Relaxed structures: KFeHf2O6

In KFeHf2O6, every K atom was replaced by Li or Na. Each began in the structure of KFeHf2O6, and the atoms and the lattice relaxed within its symmetry.

LiFeHf2O6 (Amm2), spin-polarized, not the ground state, unstable to distortion according to a learned potential, relaxed in PBEsol (VASP):
{"group": "Amm2", "cell": {"a": 7.997, "b": 5.546, "c": 6.031}, "sites": [["Fe", "2a", 0, 0, 0.8502], ["Hf", "4c", 0.251, 0, 0.5087], ["Li", "2b", 0.5, 0, 0.8713], ["O", "2a", 0, 0, 0.5432], ["O", "2b", 0.5, 0, 0.5548], ["O", "8f", 0.2142, 0.2223, 0.8052]]}

NaFeHf2O6 (Amm2), spin-polarized, not the ground state, unstable to distortion according to a learned potential, relaxed in PBEsol (VASP):
{"group": "Amm2", "cell": {"a": 8.064, "b": 5.574, "c": 5.979}, "sites": [["Fe", "2a", 0, 0, 0.8455], ["Hf", "4c", 0.2506, 0, 0.5065], ["Na", "2b", 0.5, 0, 0.9334], ["O", "2a", 0, 0, 0.5365], ["O", "2b", 0.5, 0, 0.5263], ["O", "8f", 0.2129, 0.2226, 0.8008]]}
